Trigonal Nb2TeSe from first principles

Nb2TeSe was derived from Sb2TeSe (P3m1; itself made from BiTe by substitution) by replacing Sb by Nb.

How was it computed?
Structure relaxed by rVV10 in a DFT program. Relaxed separately: r2SCAN+rVV10.

Computing times, on virtual CPUs of a shared Intel Xeon (Granite Rapids) server
Method | k-points | One run
rVV10 | 8×8×1 | 76 s on 1 CPU
r2SCAN+rVV10 | 8×8×1 | 64 s on 1 CPU
HSE06 | 4×4×1 | 2.8 min on 2 CPUs
One run is the wall time to compute the 12-atom cell from scratch, at fixed geometry with those k-points, plus any analysis of its bands, orbitals and charges, which differs between methods.

The cell's proportions changed by 36% as it relaxed. A machine-learned potential finds that this structure, once disturbed, distorts and gains at least 193 meV per atom. The geometry comes from the rVV10 functional, which tends to make lattice constants too large, by up to about 3%.

Where are the atoms?
The crystal is trigonal (P3m1). Its primitive cell in fractional coordinates:
a, b, c = 3.443, 3.443, 25.567 Å; α, β, γ = 90°, 90°, 120°
Se 0 0 0.6254
Se 0.6667 0.3333 0.7714
Se 0.3333 0.6667 0.2245
Nb 0.3333 0.6667 0.696
Nb 0.6667 0.3333 0.2979
Nb 0 0 0.1482
Nb 0 0 0.8478
Nb 0.6667 0.3333 0.5438
Nb 0.3333 0.6667 0.4701
Te 0.3333 0.6667 0.9253
Te 0.6667 0.3333 0.0706
Te 0 0 0.3788

What does the calculation predict?
Method | Formation energy (eV/atom) | Volume per atom (Å³)
rVV10 | −0.126 | 21.88
r2SCAN+rVV10 | n/a | 21.00

It has no band gap in rVV10.